ZrIr3B (Pm-3m)

This crystal was modelled from SmRh3B (Pm-3m) by replacing Rh by Ir, then replacing Sm by Zr.

Method
VASP relaxed the cell in PBEsol, with PBE PAW potentials (B, Zr_sv, Ir), a 520 eV cutoff, Gaussian smearing of 0.1 eV. That geometry also served for r2SCAN (VASP). A copy was also relaxed with the machine-learned potential PET-OMat-S.

Computing times, on virtual CPUs of a shared AMD EPYC server
Method | k-points | One run
PBEsol (VASP) | 10×10×10 | 36 s on 1 CPU
r2SCAN (VASP) | 10×10×10 | 74 s on 1 CPU
HSE06 (VASP) | 5×5×5 | 3.2 min on 12 CPUs
PET-OMat-S | n/a | under 1 s on 1 CPU
One run is the wall time to compute the 5-atom cell from scratch, at fixed geometry with those k-points, plus any analysis of its bands, orbitals and charges, which differs between methods.

Optical values are for the mean permittivity over polarisations, from direct transitions, broadened by 0.1 eV or more, and lack excitons, local fields and phonons. They have a k-mesh of their own (22×22×22), which can leave them a few per cent off. Free electrons have Gaussian fillings of 0.2 eV here, and an assumed damping of 0.1 eV. In tests on known metals, the reflectance of orange or red light was typically 5 points off, but up to 30 in coloured ones such as copper and gold. In tests on known crystals, the index and extinction at 193 nm were typically 0.1 off, and at times 0.6.

Structure
data_ZrIr3B
_symmetry_space_group_name_H-M 'Pm-3m'
_symmetry_Int_Tables_number 221
_cell_length_a 4.136
_cell_length_b 4.136
_cell_length_c 4.136
_cell_angle_alpha 90
_cell_angle_beta 90
_cell_angle_gamma 90
loop_
_atom_site_label
_atom_site_fract_x
_atom_site_fract_y
_atom_site_fract_z
B1 0.5 0.5 0.5
Ir1 0 0.5 0.5
Zr1 0 0 0

Properties
Property | PBEsol | PET-OMat-S | r2SCAN
Formation energy (eV/atom) | −0.562 | −0.574 | n/a
Volume per atom (Å³) | 14.15 | 14.54 | n/a
Reflectance at 589 nm (%) | 41.7 | n/a | 39.0
Refractive index at 589 nm | 4.35 | n/a | 3.99
Extinction coefficient at 193 nm | 2.02 | n/a | 2.16
Bulk modulus (GPa) | n/a | 250 | n/a
Highest TO phonon at Γ (cm⁻¹) | 633 | 590 | n/a

It has no band gap in PBEsol.

Stability
At 0 K, PBEsol finds no imaginary vibration at the zone centre.